Relaxed structures: Al2PAs

In Al2PAs, a fraction x of the As atoms was replaced by Sb. Every composition used one cell of 12 atoms with 3 of these sites, and the atoms and the lattice relaxed.

Al6P3SbAs2 (Pm), relaxed in PBE (VASP):
{"group": "Pm", "cell": {"a": 6.982, "b": 4.028, "c": 9.862, "beta": 90.02}, "sites": [["Al", "1a", 0.0195, 0, 0.9913], ["Al", "1a", 0.3236, 0, 0.6629], ["Al", "1a", 0.6753, 0, 0.3554], ["Al", "1b", 0.1588, 0.5, 0.3262], ["Al", "1b", 0.477, 0.5, 0.9939], ["Al", "1b", 0.8446, 0.5, 0.6703], ["As", "1a", 0.3278, 0, 0.4127], ["As", "1b", 0.4985, 0.5, 0.743], ["P", "1a", 0.0032, 0, 0.7493], ["P", "1b", 0.1608, 0.5, 0.0799], ["P", "1b", 0.8404, 0.5, 0.4268], ["Sb", "1a", 0.6704, 0, 0.0883]]}

Al6P3Sb2As (Pm), relaxed in r2SCAN (VASP):
{"group": "Pm", "cell": {"a": 7.033, "b": 4.055, "c": 9.932, "beta": 90.02}, "sites": [["Al", "1a", 0.0154, 0, 0.0126], ["Al", "1a", 0.3246, 0, 0.3228], ["Al", "1a", 0.6906, 0, 0.6476], ["Al", "1b", 0.1438, 0.5, 0.6851], ["Al", "1b", 0.4793, 0.5, 0.0018], ["Al", "1b", 0.8445, 0.5, 0.3302], ["As", "1b", 0.5015, 0.5, 0.2498], ["P", "1a", 0.0001, 0, 0.2511], ["P", "1b", 0.1578, 0.5, 0.928], ["P", "1b", 0.8413, 0.5, 0.573], ["Sb", "1a", 0.3288, 0, 0.5866], ["Sb", "1a", 0.6724, 0, 0.9114]]}

Al6P3Sb2As (Pm), relaxed in PBE (VASP):
{"group": "Pm", "cell": {"a": 7.083, "b": 4.085, "c": 10.001, "beta": 90.01}, "sites": [["Al", "1a", 0.0155, 0, 0.0129], ["Al", "1a", 0.324, 0, 0.3229], ["Al", "1a", 0.6911, 0, 0.6473], ["Al", "1b", 0.1435, 0.5, 0.6855], ["Al", "1b", 0.4788, 0.5, 0.0011], ["Al", "1b", 0.8452, 0.5, 0.3303], ["As", "1b", 0.5016, 0.5, 0.2496], ["P", "1a", 0, 0, 0.2513], ["P", "1b", 0.1573, 0.5, 0.9282], ["P", "1b", 0.8417, 0.5, 0.5729], ["Sb", "1a", 0.3287, 0, 0.5869], ["Sb", "1a", 0.6726, 0, 0.9111]]}

Al2PSb (Pm), relaxed in r2SCAN (VASP):
{"group": "Pm", "cell": {"a": 7.141, "b": 4.113, "c": 10.047, "beta": 90.12}, "sites": [["Al", "1a", 0.0151, 0, 0.9867], ["Al", "1a", 0.3092, 0, 0.6677], ["Al", "1a", 0.6929, 0, 0.3554], ["Al", "1b", 0.1422, 0.5, 0.3124], ["Al", "1b", 0.4772, 0.5, 0.014], ["Al", "1b", 0.8586, 0.5, 0.6651], ["P", "1a", 0.999, 0, 0.7486], ["P", "1b", 0.1537, 0.5, 0.0724], ["P", "1b", 0.845, 0.5, 0.426], ["Sb", "1a", 0.3278, 0, 0.4065], ["Sb", "1a", 0.6757, 0, 0.0938], ["Sb", "1b", 0.5035, 0.5, 0.7514]]}

Al2PSb (Pm), relaxed in PBE (VASP):
{"group": "Pm", "cell": {"a": 7.188, "b": 4.142, "c": 10.113, "beta": 90.11}, "sites": [["Al", "1a", 0.0151, 0, 0.9864], ["Al", "1a", 0.3089, 0, 0.6677], ["Al", "1a", 0.6935, 0, 0.3558], ["Al", "1b", 0.1421, 0.5, 0.3121], ["Al", "1b", 0.4767, 0.5, 0.0144], ["Al", "1b", 0.859, 0.5, 0.6651], ["P", "1a", 0.9989, 0, 0.7485], ["P", "1b", 0.1532, 0.5, 0.0722], ["P", "1b", 0.8454, 0.5, 0.4261], ["Sb", "1a", 0.3279, 0, 0.4062], ["Sb", "1a", 0.6757, 0, 0.094], ["Sb", "1b", 0.5035, 0.5, 0.7515]]}
